FeCoGeSi (P4mm)

FeCoGeSi was modelled from RuCoGeSi (P4mm; itself made from CoSi by substitution) by replacing Ru by Fe.

How was it computed?
We optimised the atoms and lattice with plane-wave PBE in VASP, keeping the symmetry. For comparison we relaxed it with the machine-learned potential PET-OMat-S.

Computing times, on virtual CPUs of a shared server
Method | k-points | One run
PBE (VASP) | 12×12×6 | 3 min on 1 CPU
PET-OMat-S | n/a | under 1 s on 1 CPU
One run is the wall time to compute the 4-atom cell from scratch, at fixed geometry with those k-points, plus any analysis of its bands, orbitals and charges, which differs between methods.

The plasma energy is the unscreened one, from the bands' slopes on the Fermi surface, which was sampled on a fine grid of its own, and not on the k-mesh. It is not the plasmon's energy, which is shifted by transitions between bands. Among metals that have been measured, Drude fits to optical data mostly come within 10% of such values for simple and noble metals. They are up to about 40% lower for transition metals and their compounds, and lower still for strongly correlated ones. The mean over directions is a root mean square. Bulk FeCoGeSi was computed with parallel spins. At its relaxed geometry under PBE, the lower of two antiparallel starts ends within 15 meV per magnetic atom, so the true order is left open.

Where are the atoms?
data_FeCoGeSi
_symmetry_space_group_name_H-M 'P4mm'
_symmetry_Int_Tables_number 99
_cell_length_a 2.775
_cell_length_b 2.775
_cell_length_c 5.996
_cell_angle_alpha 90
_cell_angle_beta 90
_cell_angle_gamma 90
loop_
_atom_site_label
_atom_site_fract_x
_atom_site_fract_y
_atom_site_fract_z
Si1 0.5 0.5 0.7531
Co1 0 0 0.5224
Ge1 0.5 0.5 0.2454
Fe1 0 0 0.9791

What does the calculation predict?
Formation energy (eV/atom): PBE gives −0.215, PET-OMat-S gives −0.215
Spin moment per atom (μB): PBE gives 0.12
Volume per atom (Å³): PBE gives 11.54, PET-OMat-S gives 11.54
Drude plasma energy (mean over directions), in eV: PBE gives 4.03

It has no band gap in PBE, and the states at the Fermi level are mainly Co d and Fe d.

What is known of its stability?
At 0 K, PBE in the program GPAW finds no imaginary vibration at the zone centre.